Relaxed structures: Au3Pb

In Au3Pb, every Pb atom was replaced by Si, Cd, In or Sn. Each began in the structure of Au3Pb, and the atoms and the lattice relaxed within its symmetry.

Au3Pb (Fm-3m), unstable to distortion according to a learned potential, relaxed in r2SCAN (VASP):
{"group": "Fm-3m", "cell": {"a": 6.888}, "sites": [["Au", "4a", 0, 0, 0], ["Au", "8c", 0.25, 0.25, 0.25], ["Pb", "4b", 0, 0, 0.5]]}

Au3Pb (Fm-3m), unstable to distortion according to a learned potential, relaxed in PBEsol (VASP):
{"group": "Fm-3m", "cell": {"a": 6.797}, "sites": [["Au", "4a", 0, 0, 0], ["Au", "8c", 0.25, 0.25, 0.25], ["Pb", "4b", 0, 0, 0.5]]}

Au3Pb (Fm-3m), unstable to distortion according to a learned potential, relaxed in TPSS (VASP):
{"group": "Fm-3m", "cell": {"a": 6.851}, "sites": [["Au", "4a", 0, 0, 0], ["Au", "8c", 0.25, 0.25, 0.25], ["Pb", "4b", 0, 0, 0.5]]}

Au3Si (Fm-3m), unstable to distortion according to a learned potential, relaxed in r2SCAN (VASP):
{"group": "Fm-3m", "cell": {"a": 6.514}, "sites": [["Au", "4a", 0, 0, 0], ["Au", "8c", 0.25, 0.25, 0.25], ["Si", "4b", 0, 0, 0.5]]}

Au3Si (Fm-3m), unstable to distortion according to a learned potential, relaxed in PBEsol (VASP):
{"group": "Fm-3m", "cell": {"a": 6.447}, "sites": [["Au", "4a", 0, 0, 0], ["Au", "8c", 0.25, 0.25, 0.25], ["Si", "4b", 0, 0, 0.5]]}

Au3Si (Fm-3m), unstable to distortion according to a learned potential, relaxed in TPSS (VASP):
{"group": "Fm-3m", "cell": {"a": 6.497}, "sites": [["Au", "4a", 0, 0, 0], ["Au", "8c", 0.25, 0.25, 0.25], ["Si", "4b", 0, 0, 0.5]]}

Au3Cd (Fm-3m), unstable to distortion according to a learned potential, relaxed in r2SCAN (VASP):
{"group": "Fm-3m", "cell": {"a": 6.631}, "sites": [["Au", "4a", 0, 0, 0], ["Au", "8c", 0.25, 0.25, 0.25], ["Cd", "4b", 0, 0, 0.5]]}

Au3Cd (Fm-3m), unstable to distortion according to a learned potential, relaxed in PBEsol (VASP):
{"group": "Fm-3m", "cell": {"a": 6.559}, "sites": [["Au", "4a", 0, 0, 0], ["Au", "8c", 0.25, 0.25, 0.25], ["Cd", "4b", 0, 0, 0.5]]}

Au3Cd (Fm-3m), unstable to distortion according to a learned potential, relaxed in TPSS (VASP):
{"group": "Fm-3m", "cell": {"a": 6.617}, "sites": [["Au", "4a", 0, 0, 0], ["Au", "8c", 0.25, 0.25, 0.25], ["Cd", "4b", 0, 0, 0.5]]}

Au3In (Fm-3m), unstable to distortion according to a learned potential, relaxed in TPSS (VASP):
{"group": "Fm-3m", "cell": {"a": 6.657}, "sites": [["Au", "4a", 0, 0, 0], ["Au", "8c", 0.25, 0.25, 0.25], ["In", "4b", 0, 0, 0.5]]}

Au3Sn (Fm-3m), unstable to distortion according to a learned potential, relaxed in TPSS (VASP):
{"group": "Fm-3m", "cell": {"a": 6.741}, "sites": [["Au", "4a", 0, 0, 0], ["Au", "8c", 0.25, 0.25, 0.25], ["Sn", "4b", 0, 0, 0.5]]}

Au3Sn (Fm-3m), held on the lattice of Au3Pb, relaxed in r2SCAN (VASP):
{"group": "Fm-3m", "cell": {"a": 6.887}, "sites": [["Au", "4a", 0, 0, 0], ["Au", "8c", 0.25, 0.25, 0.25], ["Sn", "4b", 0, 0, 0.5]]}

Au3Sn (Fm-3m), held on the lattice of Au3Pb, relaxed in PBEsol (VASP):
{"group": "Fm-3m", "cell": {"a": 6.797}, "sites": [["Au", "4a", 0, 0, 0], ["Au", "8c", 0.25, 0.25, 0.25], ["Sn", "4b", 0, 0, 0.5]]}

Au3Sn (Fm-3m), held on the lattice of Au3Pb, relaxed in TPSS (VASP):
{"group": "Fm-3m", "cell": {"a": 6.851}, "sites": [["Au", "4a", 0, 0, 0], ["Au", "8c", 0.25, 0.25, 0.25], ["Sn", "4b", 0, 0, 0.5]]}
